Relaxed structures from a DFT study of interstitial C in BN (F-43m)

They can include metastable forms and reference structures, such as a clean host or a free molecule. Learned potentials proposed many of the starting structures, and made any amorphous part.

A periodic cell (B140CN140, charge +2), relaxed in r2SCAN:
281
Lattice="0 -10.829 -7.2194 10.829 7.2194 0 7.2194 0 10.829" pbc="T T T"
N 0.904 -9.724 -6.33
N 2.73 -8.083 -6.323
B 3.616 -9.019 -5.421
B 1.813 -7.188 -5.413
B 5.414 -7.222 -5.416
B 7.209 -5.427 -5.412
B 9.01 -3.616 -5.399
B 10.782 -1.68 -5.348
N 2.688 -9.925 -4.532
N 0.901 -8.087 -4.496
N 4.509 -8.125 -4.515
N 2.712 -6.31 -4.514
N 6.316 -6.322 -4.511
N 4.518 -4.511 -4.514
N 8.124 -4.517 -4.514
N 6.321 -2.706 -4.514
N 9.936 -2.699 -4.531
B 1.801 -9.018 -3.604
B 3.611 -7.221 -3.612
B 7.219 -7.226 -3.608
B 1.808 -5.415 -3.611
B 5.415 -5.416 -3.61
B 9.023 -5.425 -3.598
B 3.614 -3.612 -3.612
B 7.218 -3.608 -3.608
B 10.828 -3.607 -3.607
B 5.415 -1.804 -3.609
B 9.013 -1.794 -3.603
B 10.822 0.025 -3.591
N 2.708 -8.124 -2.71
N 6.317 -8.126 -2.707
N 4.514 -6.322 -2.71
N 8.122 -6.319 -2.706
N 2.714 -4.523 -2.711
N 6.319 -4.51 -2.713
N 9.928 -4.509 -2.714
N 4.515 -2.71 -2.709
N 8.123 -2.704 -2.713
N 11.731 -2.706 -2.713
N 6.313 -0.903 -2.707
N 9.925 -0.9 -2.709
N 8.116 0.901 -2.708
N 11.733 0.906 -2.703
B 3.611 -9.027 -1.805
B 5.418 -7.22 -1.809
B 3.616 -5.424 -1.807
B 7.222 -5.407 -1.81
B 10.832 -5.411 -1.805
B 1.814 -3.643 -1.813
B 5.42 -3.612 -1.806
B 9.025 -3.603 -1.806
B 12.635 -3.609 -1.804
B 3.62 -1.816 -1.807
B 7.217 -1.802 -1.804
B 10.828 -1.803 -1.802
B 5.412 -0.001 -1.806
B 9.018 -0.001 -1.803
B 12.635 -0.003 -1.803
B 7.21 1.796 -1.808
B 10.826 1.795 -1.804
N 0.959 -1.099 -0.961
N 4.516 -8.124 -0.902
N 8.124 -8.119 -0.903
N 2.712 -6.324 -0.903
N 6.322 -6.309 -0.912
N 9.929 -6.31 -0.908
N 4.522 -4.522 -0.905
N 8.125 -4.504 -0.91
N 11.734 -4.507 -0.905
N 2.737 -2.752 -0.904
N 6.315 -2.705 -0.905
N 9.929 -2.703 -0.906
N 13.542 -2.707 -0.9
N 4.503 -0.903 -0.903
N 8.119 -0.903 -0.904
N 11.734 -0.904 -0.904
N 6.309 0.897 -0.904
N 9.924 0.896 -0.903
N 8.11 2.689 -0.905
N 11.734 2.69 -0.902
N 9.911 4.46 -0.914
B 5.421 -9.018 -0.008
B 3.614 -7.221 0.001
B 7.229 -7.19 -0.023
B 5.423 -5.411 -0.005
B 9.031 -5.397 -0.009
B 12.636 -5.411 -0.003
B 3.631 -3.637 0.002
B 7.221 -3.603 -0.004
B 10.832 -3.602 -0.001
B 14.441 -3.611 0
B 1.87 -1.912 0.01
B 5.415 -1.806 0
B 9.024 -1.803 0
B 12.635 -1.805 0.002
B 3.61 0 -0.003
B 7.215 -0.005 -0.001
B 10.828 -0.006 0.001
B 5.409 1.798 -0.005
B 9.016 1.787 0
B 12.639 1.788 0.003
B 7.195 3.578 -0.003
B 10.827 3.56 0.002
B 8.954 5.304 -0.007
B 10.82 6.487 0.009
N 6.323 -8.085 0.881
N 4.516 -6.312 0.901
N 8.128 -6.292 0.889
N 11.735 -6.309 0.898
N 2.715 -4.528 0.905
N 6.319 -4.504 0.899
N 9.932 -4.5 0.898
N 13.544 -4.508 0.904
N 4.511 -2.709 0.902
N 8.122 -2.704 0.9
N 11.737 -2.704 0.903
N 15.362 -2.704 0.921
N 2.688 -0.909 0.889
N 6.312 -0.904 0.901
N 9.928 -0.904 0.902
N 13.542 -0.904 0.904
N 4.501 0.899 0.898
N 8.117 0.893 0.903
N 11.733 0.894 0.903
N 6.303 2.692 0.902
N 9.922 2.687 0.906
N 8.087 4.463 0.905
N 11.743 4.46 0.917
N 9.857 6.112 0.971
B 7.268 -8.898 1.734
B 5.413 -7.188 1.799
B 9.049 -7.166 1.78
B 3.612 -5.416 1.808
B 7.224 -5.392 1.797
B 10.839 -5.396 1.798
B 5.417 -3.606 1.806
B 9.027 -3.6 1.802
B 12.637 -3.604 1.805
B 16.233 -3.634 1.791
B 3.615 -1.816 1.812
B 7.219 -1.805 1.804
B 10.83 -1.803 1.806
B 14.435 -1.797 1.81
B 1.817 -0.024 1.816
B 5.413 -0.005 1.803
B 9.023 -0.007 1.806
B 12.633 -0.003 1.808
B 7.214 1.791 1.805
B 10.829 1.786 1.811
B 9.013 3.571 1.815
B 12.647 3.573 1.822
B 10.836 5.304 1.875
N 6.332 -9.726 2.708
N 8.147 -8.051 2.681
N 6.316 -6.295 2.704
N 9.941 -6.292 2.7
N 4.511 -4.507 2.707
N 8.124 -4.501 2.706
N 11.741 -4.503 2.705
N 15.36 -4.518 2.72
N 6.315 -2.705 2.708
N 9.93 -2.704 2.708
N 13.547 -2.703 2.71
N 4.505 -0.904 2.704
N 8.12 -0.905 2.708
N 11.735 -0.904 2.71
N 15.326 -0.867 2.711
N 6.312 0.896 2.706
N 9.926 0.893 2.711
N 13.531 0.907 2.711
N 8.116 2.691 2.713
N 11.731 2.691 2.717
N 9.923 4.464 2.741
N 13.536 4.507 2.708
N 11.718 6.312 2.689
C 7.223 -10.186 3.61
B 9.095 -8.896 3.561
B 7.222 -7.16 3.605
B 10.853 -7.188 3.6
B 5.409 -5.395 3.612
B 9.033 -5.392 3.604
B 12.64 -5.406 3.606
B 7.22 -3.601 3.609
B 10.834 -3.602 3.608
B 14.439 -3.606 3.611
B 5.414 -1.806 3.61
B 9.024 -1.804 3.609
B 12.634 -1.801 3.613
B 3.609 -0.004 3.608
B 7.218 -0.005 3.609
B 10.829 -0.005 3.614
B 14.419 0.027 3.618
B 5.415 1.8 3.607
B 9.023 1.791 3.615
B 12.631 1.801 3.618
B 10.83 3.58 3.634
B 14.439 3.608 3.614
B 12.64 5.404 3.616
B 16.177 -1.681 3.657
N 8.126 -6.298 4.51
N 11.743 -6.305 4.51
N 6.315 -4.504 4.513
N 9.932 -4.504 4.511
N 13.547 -4.509 4.512
N 4.509 -2.705 4.513
N 8.122 -2.705 4.514
N 11.737 -2.705 4.513
N 15.361 -2.7 4.504
N 6.314 -0.904 4.513
N 9.926 -0.905 4.516
N 13.538 -0.899 4.516
N 17.125 -0.835 4.533
N 4.508 0.9 4.508
N 8.12 0.896 4.516
N 11.731 0.898 4.518
N 15.33 0.923 4.517
N 9.927 2.693 4.524
N 13.532 2.712 4.515
N 11.732 4.511 4.512
N 13.534 6.318 4.507
B 7.217 -5.401 5.413
B 10.835 -5.405 5.412
B 5.409 -3.606 5.414
B 9.027 -3.607 5.411
B 12.635 -3.606 5.414
B 7.217 -1.806 5.413
B 10.831 -1.804 5.414
B 14.431 -1.795 5.425
B 5.414 -0.003 5.412
B 9.025 -0.003 5.415
B 12.631 0.002 5.42
B 16.221 0.048 5.435
B 7.223 1.803 5.412
B 10.831 1.798 5.42
B 14.429 1.817 5.419
B 9.029 3.609 5.415
B 12.634 3.611 5.417
B 14.438 5.414 5.414
N 8.123 -4.518 6.309
N 6.315 -2.709 6.318
N 9.93 -2.709 6.316
N 8.121 -0.904 6.323
N 11.731 -0.904 6.321
N 15.337 -0.893 6.319
N 6.319 0.902 6.321
N 9.925 0.899 6.324
N 13.532 0.905 6.319
N 17.141 0.919 6.324
N 11.731 2.709 6.317
N 15.336 2.712 6.319
N 13.536 4.516 6.316
N 15.343 6.318 6.321
B 7.216 -3.635 7.2
B 9.026 -1.815 7.209
B 7.221 0.001 7.215
B 10.832 -0.002 7.218
B 14.43 0.005 7.225
B 9.036 1.814 7.211
B 12.632 1.807 7.218
B 16.234 1.808 7.222
B 10.836 3.62 7.211
B 14.432 3.608 7.216
B 16.235 5.405 7.213
N 8.123 -2.751 8.092
N 6.329 -0.908 8.138
N 9.922 -0.907 8.126
N 8.114 0.911 8.136
N 11.727 0.903 8.122
N 9.931 2.72 8.115
N 13.533 2.707 8.12
N 17.14 2.696 8.118
N 15.339 4.508 8.121
B 7.208 -1.911 8.959
B 9.037 -0.001 9.01
B 10.837 1.816 9.011
B 12.634 3.613 9.016
B 16.226 3.575 9.012
B 14.433 5.406 9.016
N 9.91 0.912 9.932
N 11.731 2.712 9.922
N 13.537 4.511 9.925

A periodic cell (B140CN140), relaxed in r2SCAN:
281
Lattice="0 -10.829 -7.2194 10.829 7.2194 0 7.2194 0 10.829" pbc="T T T"
B 10.821 -3.602 -7.202
N 0.899 -9.918 -6.306
N 2.706 -8.11 -6.31
N 9.918 -4.509 -6.304
B 3.608 -9.014 -5.408
B 1.803 -7.207 -5.413
B 5.41 -7.21 -5.412
B 7.214 -5.413 -5.407
B 9.022 -3.607 -5.407
B 10.828 -1.798 -5.408
N 2.705 -9.919 -4.508
N 0.902 -8.112 -4.508
N 4.51 -8.113 -4.508
N 2.706 -6.299 -4.509
N 6.313 -6.313 -4.505
N 4.508 -4.48 -4.49
N 8.121 -4.511 -4.505
N 6.323 -2.706 -4.509
N 9.926 -2.703 -4.507
B 1.804 -9.017 -3.607
B 3.61 -7.209 -3.606
B 7.218 -7.221 -3.606
B 1.816 -5.394 -3.609
B 5.418 -5.407 -3.604
B 9.024 -5.416 -3.605
B 7.224 -3.611 -3.602
B 10.828 -3.607 -3.607
B 5.431 -1.815 -3.595
B 9.026 -1.801 -3.607
B 10.831 0.01 -3.609
B 3.74 -3.634 -3.386
N 2.707 -8.114 -2.707
N 6.319 -8.125 -2.706
N 4.515 -6.315 -2.699
N 8.125 -6.323 -2.704
N 6.331 -4.515 -2.692
N 9.928 -4.513 -2.706
N 8.126 -2.705 -2.703
N 11.731 -2.704 -2.707
N 6.323 -0.899 -2.703
N 9.928 -0.896 -2.707
N 8.121 0.904 -2.708
N 11.732 0.917 -2.708
N 2.706 -4.545 -2.631
N 4.612 -2.7 -2.588
B 3.612 -9.021 -1.807
B 5.42 -7.223 -1.803
B 3.616 -5.437 -1.766
B 7.228 -5.421 -1.8
B 10.83 -5.419 -1.807
B 9.028 -3.611 -1.803
B 12.635 -3.609 -1.808
B 7.229 -1.803 -1.796
B 10.83 -1.802 -1.806
B 5.416 0.002 -1.801
B 9.025 0.004 -1.805
B 12.635 0.005 -1.804
B 7.216 1.805 -1.806
B 10.825 1.808 -1.801
B 1.778 -3.619 -1.749
B 5.471 -3.611 -1.744
B 3.632 -1.791 -1.748
N 4.516 -8.124 -0.904
N 8.125 -8.133 -0.905
N 2.708 -6.328 -0.884
N 6.322 -6.324 -0.901
N 9.93 -6.326 -0.907
N 4.524 -4.52 -0.878
N 8.13 -4.517 -0.899
N 11.734 -4.515 -0.908
N 2.703 -2.705 -0.881
N 6.35 -2.705 -0.866
N 9.929 -2.706 -0.904
N 13.539 -2.707 -0.908
N 0.886 -0.893 -0.874
N 4.52 -0.889 -0.874
N 8.125 -0.897 -0.902
N 11.732 -0.899 -0.906
N 6.315 0.906 -0.902
N 9.925 0.907 -0.903
N 8.115 2.708 -0.902
N 11.718 2.701 -0.875
N 9.89 4.514 -0.865
B 5.421 -9.029 -0.005
B 3.614 -7.228 0.005
B 7.223 -7.229 -0.003
B 5.42 -5.423 0.009
B 9.029 -5.423 -0.005
B 12.637 -5.42 -0.009
B 3.609 -3.613 0.012
B 7.236 -3.613 0.014
B 10.833 -3.613 -0.007
B 14.443 -3.611 -0.008
B 1.797 -1.798 0.018
B 5.423 -1.8 0.016
B 9.028 -1.803 -0.003
B 12.638 -1.804 -0.008
B 3.61 0.012 0.018
B 7.219 0.006 -0.002
B 10.83 0.003 -0.004
B 5.413 1.809 0.002
B 9.019 1.809 -0.001
B 12.631 1.8 0.013
B 7.214 3.611 0.003
B 10.814 3.612 0.019
B 9.005 5.415 0.021
N 6.319 -8.127 0.901
N 4.516 -6.324 0.906
N 8.124 -6.328 0.894
N 11.735 -6.326 0.891
N 2.706 -4.514 0.908
N 6.318 -4.519 0.901
N 9.931 -4.519 0.893
N 13.542 -4.517 0.89
N 4.505 -2.705 0.901
N 8.13 -2.707 0.903
N 11.737 -2.709 0.89
N 15.349 -2.709 0.892
N 2.704 -0.895 0.913
N 6.317 -0.894 0.903
N 9.928 -0.899 0.894
N 13.544 -0.906 0.895
N 4.511 0.912 0.911
N 8.118 0.91 0.897
N 11.732 0.903 0.901
N 6.312 2.712 0.905
N 9.919 2.712 0.906
N 8.109 4.512 0.916
N 11.726 4.515 0.913
B 7.216 -9.027 1.807
B 5.418 -7.224 1.804
B 9.025 -7.235 1.792
B 7.218 -5.424 1.793
B 10.834 -5.427 1.786
B 5.402 -3.612 1.791
B 9.027 -3.616 1.793
B 12.646 -3.614 1.784
B 16.238 -3.608 1.806
B 3.607 -1.801 1.808
B 7.214 -1.801 1.792
B 10.836 -1.802 1.788
B 14.455 -1.808 1.788
B 1.801 0.007 1.813
B 5.413 0.006 1.808
B 9.022 0.009 1.789
B 12.64 0 1.793
B 7.216 1.809 1.806
B 10.827 1.813 1.797
B 14.439 1.801 1.806
B 9.018 3.61 1.812
B 12.632 3.61 1.809
B 10.824 5.417 1.814
N 6.313 -9.926 2.712
N 8.12 -8.124 2.708
N 6.316 -6.321 2.704
N 9.927 -6.338 2.68
N 4.508 -4.515 2.703
N 8.111 -4.524 2.679
N 11.743 -4.524 2.678
N 15.337 -4.513 2.711
N 6.288 -2.706 2.672
N 9.931 -2.709 2.685
N 13.567 -2.711 2.672
N 4.508 -0.897 2.707
N 8.114 -0.892 2.681
N 11.747 -0.897 2.679
N 15.347 -0.904 2.704
N 6.315 0.907 2.708
N 9.927 0.919 2.683
N 13.539 0.9 2.704
N 8.118 2.706 2.711
N 11.732 2.707 2.707
N 9.924 4.511 2.713
N 13.535 4.513 2.708
N 11.729 6.319 2.712
B 9.022 -9.012 3.622
B 7.216 -7.221 3.609
B 10.828 -7.216 3.607
B 5.41 -5.418 3.605
B 9.021 -5.445 3.564
B 12.635 -5.414 3.606
B 7.171 -3.611 3.551
B 10.85 -3.626 3.558
B 14.443 -3.61 3.605
B 5.408 -1.804 3.601
B 9.008 -1.792 3.558
B 12.685 -1.807 3.552
B 16.243 -1.804 3.611
B 3.607 0.004 3.61
B 7.218 0 3.605
B 10.835 0.026 3.563
B 14.444 0 3.606
B 5.414 1.809 3.611
B 9.024 1.8 3.607
B 12.637 1.803 3.606
B 10.829 3.606 3.61
B 14.438 3.608 3.607
B 12.633 5.414 3.61
N 9.913 -4.559 4.425
N 8.031 -2.709 4.4
N 11.823 -2.708 4.403
N 9.943 -0.858 4.424
N 8.118 -6.316 4.505
N 11.728 -6.305 4.514
N 6.306 -4.514 4.499
N 13.538 -4.513 4.512
N 4.51 -2.708 4.507
N 15.341 -2.707 4.514
N 6.313 -0.902 4.507
N 13.548 -0.903 4.501
N 17.144 -0.901 4.514
N 4.511 0.905 4.511
N 8.126 0.888 4.513
N 11.736 0.899 4.502
N 15.341 0.901 4.51
N 9.928 2.698 4.511
N 13.537 2.705 4.509
N 11.731 4.509 4.511
N 13.535 6.318 4.51
B 8.935 -3.623 5.196
B 10.919 -1.794 5.197
B 7.218 -5.404 5.407
B 10.813 -5.389 5.414
B 5.409 -3.612 5.409
B 12.641 -3.598 5.406
B 7.212 -1.818 5.401
B 14.443 -1.803 5.414
B 5.415 -0.001 5.41
B 9.041 -0.028 5.411
B 12.635 -0.012 5.406
B 16.245 0.003 5.414
B 7.225 1.795 5.412
B 10.831 1.792 5.409
B 14.437 1.801 5.411
B 9.027 3.6 5.413
B 12.634 3.604 5.41
B 14.438 5.413 5.41
N 9.924 -2.705 5.668
N 8.136 -4.47 6.301
N 6.31 -2.709 6.316
N 8.126 -0.937 6.336
N 11.717 -0.944 6.302
N 15.344 -0.9 6.318
N 6.321 0.896 6.314
N 9.928 0.882 6.314
N 13.533 0.894 6.313
N 17.149 0.911 6.315
N 11.731 2.697 6.312
N 15.338 2.705 6.314
N 13.536 4.508 6.311
N 15.341 6.315 6.311
C 9.927 -2.708 6.932
B 7.202 -3.599 7.232
B 7.216 -0.009 7.22
B 10.817 -0.02 7.218
B 14.44 0 7.22
B 9.024 1.79 7.216
B 12.631 1.796 7.216
B 16.241 1.806 7.219
B 10.831 3.599 7.212
B 14.436 3.607 7.216
B 16.238 5.415 7.219
B 8.895 -1.78 7.444
N 6.303 -0.902 8.133
N 8.119 0.898 8.128
N 11.729 0.89 8.119
N 9.928 2.693 8.113
N 13.534 2.702 8.118
N 17.137 2.707 8.124
N 15.337 4.51 8.121
N 8.019 -2.712 8.239
N 9.925 -0.867 8.199
B 10.828 1.802 9.025
B 12.634 3.606 9.02
B 16.231 3.611 9.032
B 14.438 5.413 9.022
B 7.161 -1.802 9.085
B 9.016 0.025 9.065
N 9.925 0.918 9.95
N 11.732 2.707 9.926
N 13.536 4.51 9.924

A periodic cell (B140CN140, charge -2), relaxed in r2SCAN:
281
Lattice="0 -10.829 -7.2194 10.829 7.2194 0 7.2194 0 10.829" pbc="T T T"
B 0.015 -10.81 -7.206
N 0.908 -9.909 -6.303
N 2.719 -8.123 -6.316
N 9.928 -4.508 -6.319
B 3.619 -9.016 -5.412
B 1.804 -7.226 -5.431
B 5.421 -7.219 -5.418
B 7.219 -5.416 -5.418
B 9.022 -3.615 -5.42
B 10.825 -1.803 -5.416
N 2.71 -9.918 -4.508
N 0.896 -8.126 -4.514
N 4.518 -8.121 -4.51
N 2.704 -6.332 -4.523
N 6.323 -6.317 -4.512
N 4.517 -4.511 -4.512
N 8.122 -4.514 -4.512
N 6.317 -2.714 -4.51
N 9.922 -2.711 -4.513
B 1.753 -5.437 -3.651
B 1.801 -9.018 -3.611
B 3.604 -7.21 -3.62
B 7.222 -7.216 -3.611
B 5.407 -5.409 -3.617
B 9.025 -5.414 -3.613
B 3.616 -3.587 -3.6
B 7.215 -3.614 -3.609
B 10.827 -3.608 -3.613
B 5.419 -1.803 -3.603
B 9.015 -1.815 -3.611
B 10.81 -0.013 -3.62
N 2.701 -8.118 -2.71
N 6.32 -8.118 -2.708
N 4.512 -6.315 -2.711
N 8.126 -6.316 -2.707
N 2.709 -4.503 -2.712
N 6.32 -4.513 -2.704
N 9.927 -4.512 -2.708
N 4.535 -2.695 -2.681
N 8.12 -2.714 -2.703
N 11.726 -2.706 -2.709
N 6.323 -0.906 -2.699
N 9.916 -0.915 -2.706
N 8.099 0.874 -2.711
N 11.714 0.887 -2.708
B 3.602 -9.017 -1.81
B 5.411 -7.215 -1.811
B 3.6 -5.401 -1.823
B 7.22 -5.414 -1.804
B 10.831 -5.415 -1.807
B 5.422 -3.604 -1.794
B 9.023 -3.613 -1.802
B 12.63 -3.606 -1.809
B 3.66 -1.768 -1.77
B 7.223 -1.808 -1.796
B 10.823 -1.807 -1.804
B 5.44 0.014 -1.793
B 9.021 -0.007 -1.803
B 12.623 0.005 -1.81
B 7.227 1.804 -1.803
B 10.829 1.814 -1.823
B 1.891 -3.537 -1.737
N 4.507 -8.119 -0.909
N 8.129 -8.119 -0.904
N 2.7 -6.313 -0.911
N 6.319 -6.318 -0.905
N 9.932 -6.317 -0.905
N 4.522 -4.51 -0.896
N 8.126 -4.515 -0.899
N 11.731 -4.513 -0.906
N 6.331 -2.707 -0.887
N 9.925 -2.712 -0.899
N 13.528 -2.704 -0.907
N 4.553 -0.879 -0.872
N 8.126 -0.907 -0.893
N 11.724 -0.905 -0.902
N 6.334 0.908 -0.892
N 9.925 0.899 -0.902
N 8.126 2.706 -0.902
N 11.736 2.72 -0.908
N 9.927 4.519 -0.91
N 2.794 -2.678 -0.823
N 0.928 -0.84 -0.848
B 5.413 -9.025 -0.009
B 3.601 -7.216 -0.012
B 7.223 -7.221 -0.002
B 5.417 -5.414 -0.001
B 9.029 -5.417 0.005
B 12.639 -5.417 -0.007
B 3.645 -3.596 0.028
B 7.228 -3.612 0.012
B 10.828 -3.614 0.006
B 14.436 -3.609 -0.011
B 1.831 -1.78 0.016
B 5.439 -1.797 0.021
B 9.025 -1.811 0.011
B 12.624 -1.806 -0.001
B 3.631 0.018 0.016
B 7.231 0.001 0.011
B 10.824 -0.001 0.001
B 5.43 1.811 0.006
B 9.03 1.806 -0.001
B 12.626 1.815 -0.015
B 7.227 3.608 -0.002
B 10.835 3.62 -0.023
B 9.03 5.409 -0.013
N 6.317 -8.126 0.892
N 4.507 -6.322 0.892
N 8.129 -6.321 0.9
N 11.743 -6.321 0.893
N 2.708 -4.511 0.899
N 6.325 -4.516 0.908
N 9.931 -4.518 0.906
N 13.54 -4.515 0.89
N 4.543 -2.702 0.93
N 8.127 -2.712 0.915
N 11.728 -2.713 0.904
N 15.336 -2.706 0.892
N 2.726 -0.882 0.921
N 6.335 -0.899 0.92
N 9.925 -0.909 0.91
N 13.529 -0.905 0.895
N 4.53 0.912 0.914
N 8.131 0.899 0.911
N 11.727 0.901 0.899
N 6.332 2.705 0.907
N 9.929 2.71 0.899
N 8.125 4.513 0.901
N 11.735 4.523 0.896
B 7.226 -9.036 1.793
B 5.413 -7.228 1.79
B 9.038 -7.227 1.798
B 3.601 -5.419 1.791
B 7.229 -5.418 1.813
B 10.84 -5.423 1.806
B 5.429 -3.61 1.82
B 9.026 -3.617 1.828
B 12.635 -3.622 1.801
B 16.246 -3.619 1.785
B 3.621 -1.796 1.81
B 7.23 -1.81 1.829
B 10.819 -1.819 1.822
B 14.435 -1.811 1.795
B 1.812 0.013 1.81
B 5.427 0.006 1.815
B 9.026 -0.01 1.82
B 12.625 -0.005 1.799
B 7.228 1.804 1.808
B 10.827 1.805 1.798
B 9.028 3.612 1.798
B 12.629 3.614 1.788
B 10.831 5.42 1.795
N 6.317 -9.932 2.698
N 8.127 -8.144 2.684
N 6.31 -6.335 2.685
N 9.941 -6.34 2.685
N 4.499 -4.522 2.688
N 8.128 -4.518 2.72
N 11.75 -4.521 2.69
N 15.342 -4.515 2.698
N 6.327 -2.712 2.725
N 9.92 -2.72 2.728
N 13.537 -2.713 2.698
N 4.517 -0.894 2.711
N 8.126 -0.911 2.73
N 11.728 -0.91 2.706
N 15.336 -0.911 2.693
N 6.325 0.906 2.714
N 9.929 0.902 2.709
N 13.529 0.895 2.696
N 8.127 2.711 2.706
N 11.728 2.709 2.699
N 9.929 4.516 2.703
N 13.524 4.516 2.69
N 11.731 6.323 2.704
B 9.038 -9.015 3.614
B 7.224 -7.257 3.57
B 10.844 -7.216 3.609
B 5.398 -5.432 3.581
B 9.059 -5.415 3.623
B 12.637 -5.421 3.606
B 10.809 -3.654 3.639
B 14.437 -3.619 3.601
B 5.413 -1.805 3.61
B 12.628 -1.821 3.608
B 16.24 -1.819 3.595
B 3.611 0.008 3.61
B 7.221 -0.003 3.622
B 10.825 -0.01 3.614
B 14.43 -0.013 3.596
B 5.416 1.809 3.611
B 9.026 1.806 3.608
B 12.627 1.799 3.598
B 10.83 3.612 3.602
B 14.417 3.606 3.579
B 12.631 5.419 3.599
B 7.232 -3.624 3.654
B 9.018 -1.835 3.668
N 8.115 -6.395 4.441
N 11.756 -6.335 4.511
N 6.277 -4.552 4.466
N 9.987 -4.587 4.459
N 13.539 -4.517 4.509
N 4.465 -2.714 4.463
N 11.741 -2.715 4.509
N 15.337 -2.719 4.504
N 6.301 -0.888 4.519
N 9.933 -0.902 4.524
N 13.534 -0.912 4.502
N 17.135 -0.925 4.493
N 4.507 0.911 4.512
N 8.127 0.912 4.509
N 11.732 0.901 4.505
N 15.324 0.882 4.492
N 9.932 2.712 4.507
N 13.524 2.702 4.494
N 11.732 4.515 4.504
N 13.528 6.322 4.504
N 8.085 -2.697 4.583
B 7.176 -5.55 5.296
B 5.337 -3.629 5.349
B 10.81 -5.4 5.387
B 12.625 -3.616 5.415
B 7.186 -1.81 5.442
B 10.852 -1.807 5.422
B 14.428 -1.821 5.408
B 5.409 0.006 5.415
B 9.026 0.007 5.423
B 12.641 -0.003 5.41
B 16.217 -0.038 5.398
B 7.222 1.806 5.415
B 10.837 1.809 5.41
B 14.425 1.789 5.396
B 9.029 3.61 5.413
B 12.636 3.61 5.403
B 14.43 5.415 5.397
B 8.734 -3.386 5.937
N 7.997 -4.787 6.169
N 6.148 -2.744 6.222
N 8.138 -0.852 6.33
N 11.764 -0.88 6.318
N 15.322 -0.928 6.31
N 17.094 0.835 6.286
N 6.315 0.912 6.313
N 9.95 0.92 6.315
N 13.538 0.898 6.308
N 11.744 2.713 6.309
N 15.306 2.679 6.292
N 13.536 4.511 6.304
N 15.325 6.323 6.306
N 10.024 -2.619 6.367
B 6.974 -3.888 6.982
N 8.064 -3.154 7.209
B 7.232 -0.001 7.219
B 14.428 -0.017 7.216
B 10.895 0.057 7.232
B 9.038 1.804 7.218
B 12.658 1.819 7.217
B 16.196 1.751 7.203
B 10.84 3.608 7.215
B 14.44 3.604 7.208
B 16.224 5.391 7.198
B 9.178 -1.617 7.321
N 6.31 -0.899 8.105
N 8.136 0.908 8.125
N 11.783 0.943 8.128
N 17.07 2.644 8.109
N 9.942 2.706 8.115
N 13.551 2.713 8.118
N 15.333 4.507 8.116
N 10.058 -0.764 8.171
C 8.369 -2.447 8.303
B 7.259 -1.737 9.049
B 10.854 1.821 9.03
B 12.647 3.612 9.022
B 16.247 3.609 9.01
B 14.442 5.41 9.017
B 9.063 0.041 9.052
N 9.954 0.933 9.948
N 11.752 2.712 9.928
N 13.546 4.509 9.922
